Orthorhombic HfZrB2 from first principles

This crystal was modelled from HfZrGa2 (Amm2) by replacing Ga by B.

How was it computed?
We optimised the atoms and lattice with plane-wave r2SCAN in our DFT code, keeping the symmetry. For comparison we relaxed it with PBEsol (our DFT code).

Computing times, on virtual CPUs of a shared AMD EPYC server
Method | k-points | One run
r2SCAN (our DFT code) | 11×12×12 | 78 s on 1 CPU
PBEsol (our DFT code) | 11×12×12 | 42 s on 1 CPU
TASK (VASP) | 11×12×12 | not given
MS2 (GPAW) | 11×12×12 | not given
HSE06 (our DFT code) | 9×10×10 | 1.8 min on 4 CPUs
One run is the wall time to compute the 4-atom cell from scratch, at fixed geometry with those k-points, plus any analysis of its bands, orbitals and charges, which differs between methods.

The plasma energy is the unscreened one, from the bands' slopes on the Fermi surface, which was sampled on a fine grid of its own, and not on the k-mesh. It is not the plasmon's energy, which is shifted by transitions between bands. Among metals that have been measured, Drude fits to optical data mostly come within 10% of such values for simple and noble metals. They are up to about 40% lower for transition metals and their compounds, and lower still for strongly correlated ones. The mean over directions is a root mean square. Spin-orbit coupling can matter with Hf: in tests on metals with 5d elements, it lowered the plasma energy by 5% typically and 17% at most. The resistivity is only the part that phonons cause in a perfect, ordered crystal, by the Boltzmann equation with harmonic phonons and no thermal expansion. In tests, half of 74 compounds measured 1.1 to 2 times r2SCAN's value, or 1.2 to 2.1 times PBEsol's, in part from their defects. A quarter measured more, carbides often several times as much, and a few about a third less than was computed. Spin-orbit coupling is left out, and can matter with Hf: in tests with Ta, W, Re, Ir and Pt, leaving it out put the resistivity 4 to 36% low. The mean over directions is the inverse of the mean conductivity, and is near a polycrystal's value.

What does the calculation predict?
Property | r2SCAN | PBEsol
Formation energy (eV/atom) | −0.752 | −0.746
Volume per atom (Å³) | 13.24 | 12.93
Resistivity from phonons at 300 K (mean over directions), in μΩ cm | 23.2 | 22.7
Drude plasma energy (mean over directions), in eV | 4.90 | 4.97

It has no band gap in r2SCAN, and the states at the Fermi level are mainly Zr d and Hf d. It has none in HSE06 either.

What is known of its stability?
At 0 K, r2SCAN finds no imaginary vibration in a supercell of 256 atoms.

Where are the atoms?
The crystal is orthorhombic, Amm2 (No. 38), with a = 3.238 Å, b = 3.535 Å, c = 9.256 Å. Its sites are B 2a (0, 0, 0.303), 2b (1/2, 0, 0.412); Zr 2b (1/2, 0, 0.713); Hf 2a (0, 0, 0.997).